Relaxed structures: Pt2Te

A uniaxial stress strained Pt2Te along [1-100]. Positive strain is tensile. The atoms and the rest of the lattice relaxed, so that the only stress is the imposed one.

Pt2Te (P63/mmc), +1.5% uniaxial strain along [1-100], relaxed in r2SCAN:
{"group": "Cmcm", "cell": {"a": 3.888, "b": 6.872, "c": 8.814}, "sites": [["Pt", "8f", 0, 0.3346, 0.0844], ["Te", "4c", 0, 0.004, 0.25]]}

Pt2Te (P63/mmc), +1.5% uniaxial strain along [1-100], relaxed in PBEsol:
{"group": "Cmcm", "cell": {"a": 3.884, "b": 6.874, "c": 8.641}, "sites": [["Pt", "8f", 0, 0.3347, 0.0847], ["Te", "4c", 0, 0.0044, 0.25]]}

Pt2Te (P63/mmc), +1.5% uniaxial strain along [1-100], relaxed in HSE06:
{"group": "Cmcm", "cell": {"a": 3.871, "b": 6.846, "c": 8.753}, "sites": [["Pt", "8f", 0, 0.3347, 0.0847], ["Te", "4c", 0, 0.0042, 0.25]]}

Pt2Te (P63/mmc), +3% uniaxial strain along [1-100], relaxed in r2SCAN:
{"group": "Cmcm", "cell": {"a": 3.868, "b": 6.973, "c": 8.756}, "sites": [["Pt", "8f", 0, 0.3357, 0.0845], ["Te", "4c", 0, 0.0076, 0.25]]}

Pt2Te (P63/mmc), +3% uniaxial strain along [1-100], relaxed in PBEsol:
{"group": "Cmcm", "cell": {"a": 3.858, "b": 6.976, "c": 8.597}, "sites": [["Pt", "8f", 0, 0.336, 0.0846], ["Te", "4c", 0, 0.0085, 0.25]]}

Pt2Te (P63/mmc), +3% uniaxial strain along [1-100], relaxed in HSE06:
{"group": "Cmcm", "cell": {"a": 3.844, "b": 6.948, "c": 8.714}, "sites": [["Pt", "8f", 0, 0.3362, 0.0846], ["Te", "4c", 0, 0.0085, 0.25]]}

Pt2Te (P63/mmc), +4.5% uniaxial strain along [1-100], relaxed in r2SCAN:
{"group": "Cmcm", "cell": {"a": 3.848, "b": 7.075, "c": 8.702}, "sites": [["Pt", "8f", 0, 0.3368, 0.0846], ["Te", "4c", 0, 0.0111, 0.25]]}

Pt2Te (P63/mmc), +4.5% uniaxial strain along [1-100], relaxed in PBEsol:
{"group": "Cmcm", "cell": {"a": 3.832, "b": 7.077, "c": 8.553}, "sites": [["Pt", "8f", 0, 0.3372, 0.0845], ["Te", "4c", 0, 0.0125, 0.25]]}

Pt2Te (P63/mmc), +4.5% uniaxial strain along [1-100], relaxed in HSE06:
{"group": "Cmcm", "cell": {"a": 3.818, "b": 7.049, "c": 8.674}, "sites": [["Pt", "8f", 0, 0.3375, 0.0845], ["Te", "4c", 0, 0.0125, 0.25]]}

Pt2Te (P63/mmc), +4.5% uniaxial strain along [1-100], other dimensions held, relaxed in r2SCAN:
{"group": "Cmcm", "cell": {"a": 3.909, "b": 7.075, "c": 8.872}, "sites": [["Pt", "8f", 0, 0.3358, 0.0846], ["Te", "4c", 0, 0.0077, 0.25]]}

Pt2Te (P63/mmc), +4.5% uniaxial strain along [1-100], other dimensions held, relaxed in PBEsol:
{"group": "Cmcm", "cell": {"a": 3.91, "b": 7.077, "c": 8.686}, "sites": [["Pt", "8f", 0, 0.3358, 0.085], ["Te", "4c", 0, 0.0081, 0.25]]}

Pt2Te (P63/mmc), +4.5% uniaxial strain along [1-100], other dimensions held, relaxed in HSE06:
{"group": "Cmcm", "cell": {"a": 3.894, "b": 7.049, "c": 8.798}, "sites": [["Pt", "8f", 0, 0.3361, 0.0846], ["Te", "4c", 0, 0.0081, 0.25]]}
